Relaxed structures: Ta2Nb2RuCo7

In Ta2Nb2RuCo7, one Co atom in 21 (site 3 of 4) was replaced by Zn, Pt or Au. All runs used one cell of 36 atoms, in which the atoms and the lattice relaxed.

Ta2Nb2RuCo7 (C2/m), relaxed in PBEsol:
{"group": "C2/m", "cell": {"a": 8.292, "b": 4.724, "c": 8.178, "beta": 109.24}, "sites": [["Co", "2b", 0, 0.5, 0], ["Co", "4e", 0.25, 0.25, 0], ["Co", "4f", 0.25, 0.25, 0.5], ["Co", "4i", 0.2434, 0.5, 0.2471], ["Nb", "4i", 0.0674, 0, 0.1845], ["Ru", "2c", 0, 0, 0.5], ["Ta", "4i", 0.0614, 0.5, 0.6935]]}

Ta2Nb2RuCo7 (C2/m), relaxed in r2SCAN:
{"group": "C2/m", "cell": {"a": 8.32, "b": 4.746, "c": 8.214, "beta": 109.25}, "sites": [["Co", "2b", 0, 0.5, 0], ["Co", "4e", 0.25, 0.25, 0], ["Co", "4f", 0.25, 0.25, 0.5], ["Co", "4i", 0.2432, 0.5, 0.2471], ["Nb", "4i", 0.0677, 0, 0.1845], ["Ru", "2c", 0, 0, 0.5], ["Ta", "4i", 0.0615, 0.5, 0.6937]]}

Zn substituting for Co (site 3 of 4) in Ta2Nb2RuCo7 (C2/m), 1 in 21, spin-polarized, relaxed in PBEsol:
{"group": "C2/m", "cell": {"a": 8.286, "b": 14.221, "c": 8.22, "beta": 109.42}, "sites": [["Co", "4e", 0.25, 0.25, 0], ["Co", "4f", 0.25, 0.25, 0.5], ["Co", "4g", 0, 0.1661, 0], ["Co", "4i", 0.2465, 0.5, 0.2493], ["Co", "8j", 0.244, 0.1676, 0.2471], ["Co", "8j", 0.2457, 0.084, 0.9991], ["Co", "8j", 0.2498, 0.0832, 0.4988], ["Nb", "4i", 0.0695, 0, 0.1841], ["Nb", "8j", 0.0656, 0.3308, 0.1873], ["Ru", "2c", 0, 0, 0.5], ["Ru", "4h", 0, 0.3327, 0.5], ["Ta", "4i", 0.0603, 0.5, 0.688], ["Ta", "8j", 0.0622, 0.1654, 0.6928], ["Zn", "2b", 0, 0.5, 0]]}

Zn substituting for Co (site 3 of 4) in Ta2Nb2RuCo7 (C2/m), 1 in 21, spin-polarized, relaxed in r2SCAN (doubtful):
{"group": "C2/m", "cell": {"a": 8.582, "b": 14.313, "c": 8.305, "beta": 109.44}, "sites": [["Co", "4e", 0.25, 0.25, 0], ["Co", "4f", 0.25, 0.25, 0.5], ["Co", "4g", 0, 0.1675, 0], ["Co", "4i", 0.2453, 0.5, 0.2484], ["Co", "8j", 0.2417, 0.1667, 0.2458], ["Co", "8j", 0.2474, 0.0837, 0.999], ["Co", "8j", 0.2498, 0.0834, 0.4998], ["Nb", "4i", 0.064, 0, 0.1872], ["Nb", "8j", 0.0645, 0.3325, 0.189], ["Ru", "2c", 0, 0, 0.5], ["Ru", "4h", 0, 0.3333, 0.5], ["Ta", "4i", 0.0689, 0.5, 0.6885], ["Ta", "8j", 0.0675, 0.1664, 0.6897], ["Zn", "2b", 0, 0.5, 0]]}

Pt substituting for Co (site 3 of 4) in Ta2Nb2RuCo7 (C2/m), 1 in 21, relaxed in PBEsol:
{"group": "C2/m", "cell": {"a": 8.354, "b": 14.198, "c": 8.201, "beta": 109.04}, "sites": [["Co", "4e", 0.25, 0.25, 0], ["Co", "4f", 0.25, 0.25, 0.5], ["Co", "4g", 0, 0.1705, 0], ["Co", "4i", 0.2467, 0, 0.7473], ["Co", "8j", 0.2374, 0.084, 0.9959], ["Co", "8j", 0.2441, 0.1671, 0.2467], ["Co", "8j", 0.25, 0.417, 0.5017], ["Nb", "4i", 0.0683, 0, 0.1851], ["Nb", "8j", 0.0707, 0.3306, 0.1879], ["Pt", "2b", 0, 0.5, 0], ["Ru", "2c", 0, 0, 0.5], ["Ru", "4h", 0, 0.3331, 0.5], ["Ta", "4i", 0.0642, 0.5, 0.689], ["Ta", "8j", 0.0619, 0.1663, 0.6923]]}

Pt substituting for Co (site 3 of 4) in Ta2Nb2RuCo7 (C2/m), 1 in 21, relaxed in r2SCAN:
{"group": "C2/m", "cell": {"a": 8.386, "b": 14.26, "c": 8.237, "beta": 109.05}, "sites": [["Co", "4e", 0.25, 0.25, 0], ["Co", "4f", 0.25, 0.25, 0.5], ["Co", "4g", 0, 0.1705, 0], ["Co", "4i", 0.2465, 0, 0.7473], ["Co", "8j", 0.2369, 0.084, 0.9954], ["Co", "8j", 0.2439, 0.167, 0.2467], ["Co", "8j", 0.2498, 0.4171, 0.5015], ["Nb", "4i", 0.0685, 0, 0.1852], ["Nb", "8j", 0.0715, 0.3305, 0.188], ["Pt", "2b", 0, 0.5, 0], ["Ru", "2c", 0, 0, 0.5], ["Ru", "4h", 0, 0.3332, 0.5], ["Ta", "4i", 0.0648, 0.5, 0.6892], ["Ta", "8j", 0.062, 0.1663, 0.6924]]}

Au substituting for Co (site 3 of 4) in Ta2Nb2RuCo7 (C2/m), 1 in 21, relaxed in PBEsol:
{"group": "C2/m", "cell": {"a": 8.359, "b": 14.216, "c": 8.219, "beta": 109.07}, "sites": [["Au", "2b", 0, 0.5, 0], ["Co", "4e", 0.25, 0.25, 0], ["Co", "4f", 0.25, 0.25, 0.5], ["Co", "4g", 0, 0.1704, 0], ["Co", "4i", 0.244, 0, 0.7465], ["Co", "8j", 0.234, 0.084, 0.9945], ["Co", "8j", 0.2445, 0.1672, 0.2466], ["Co", "8j", 0.2498, 0.4171, 0.5019], ["Nb", "4i", 0.0708, 0, 0.186], ["Nb", "8j", 0.0699, 0.3288, 0.1893], ["Ru", "2c", 0, 0, 0.5], ["Ru", "4h", 0, 0.3329, 0.5], ["Ta", "4i", 0.0632, 0.5, 0.6857], ["Ta", "8j", 0.0628, 0.1657, 0.6917]]}

Au substituting for Co (site 3 of 4) in Ta2Nb2RuCo7 (C2/m), 1 in 21, relaxed in r2SCAN:
{"group": "C2/m", "cell": {"a": 8.392, "b": 14.278, "c": 8.256, "beta": 109.08}, "sites": [["Au", "2b", 0, 0.5, 0], ["Co", "4e", 0.25, 0.25, 0], ["Co", "4f", 0.25, 0.25, 0.5], ["Co", "4g", 0, 0.1704, 0], ["Co", "4i", 0.2437, 0, 0.7465], ["Co", "8j", 0.2335, 0.0839, 0.994], ["Co", "8j", 0.2443, 0.1672, 0.2466], ["Co", "8j", 0.2498, 0.4171, 0.502], ["Nb", "4i", 0.0714, 0, 0.1861], ["Nb", "8j", 0.0704, 0.3284, 0.1895], ["Ru", "2c", 0, 0, 0.5], ["Ru", "4h", 0, 0.333, 0.5], ["Ta", "4i", 0.0633, 0.5, 0.6856], ["Ta", "8j", 0.0633, 0.1656, 0.6918]]}
